Computed properties of CdCu7S5Se3 (P3m1)

CdCu7S5Se3 was modelled from CdZn7S5Se3 (P3m1; itself made from ZnS by substitution) by replacing Zn by Cu.

How was it computed?
VASP relaxed the cell in r2SCAN, with PBE PAW potentials (S, Cu, Se, Cd), a 500 eV cutoff, Gaussian smearing of 0.1 eV. That geometry also served for the hybrid HSE06 (VASP). A copy was also relaxed with PBEsol (VASP).

Computing times, on virtual CPUs of a shared Intel Xeon server
Method | k-points | One run
r2SCAN (VASP) | 9×9×1 | not given
r2SCAN (GPAW) | 9×9×1 | 15 min on 8 CPUs
PBEsol (VASP) | 9×9×1 | not given
HSE06 (VASP) | 8×8×1 | not given
One run is the wall time to compute the 16-atom cell from scratch, at fixed geometry with those k-points, plus any analysis of its bands, orbitals and charges, which differs between methods. HSE06 (VASP) takes its exact exchange from every second k-point along each axis.

The formation energy's elemental references include the S8 molecule. HSE06 tends to make a metal's bands too wide and its moments too large, so a GGA is often nearer to measurement. The density of states is a broadened average over interpolated bands, and can be 20% or more from the value at the Fermi level itself.

Where are the atoms?
The crystal is trigonal (P3m1). Its primitive cell in fractional coordinates:
a, b, c = 3.765, 3.765, 24.999 Å; α, β, γ = 90°, 90°, 120°
S 0.3333 0.6667 0.59
S 0 0 0.984
S 0 0 0.3443
S 0.6667 0.3333 0.8351
S 0.3333 0.6667 0.1002
Cu 0.6667 0.3333 0.7466
Cu 0.6667 0.3333 0.1234
Cu 0.3333 0.6667 0.009
Cu 0 0 0.2556
Cu 0.6667 0.3333 0.3695
Cu 0.3333 0.6667 0.5013
Cu 0 0 0.6142
Se 0.6667 0.3333 0.2184
Se 0.6667 0.3333 0.4653
Se 0 0 0.7092
Cd 0 0 0.8843

What is known of its stability?
At 0 K, the machine-learned potential SevenNet-0 finds no imaginary vibration in a supercell of 64 atoms.

What does the calculation predict?
Property | Method and value
Formation energy (eV/atom) | r2SCAN gives −0.281, PBEsol gives −0.199
Volume per atom (Å³) | r2SCAN gives 19.18, PBEsol gives 18.75
Density of states within 0.4 eV of E_F (states/eV per atom) | r2SCAN gives 0.73, HSE06 gives 0.56, PBEsol gives 0.72

It has no band gap in r2SCAN, and the states at the Fermi level are mainly Cu d and S p. It has none in HSE06 either.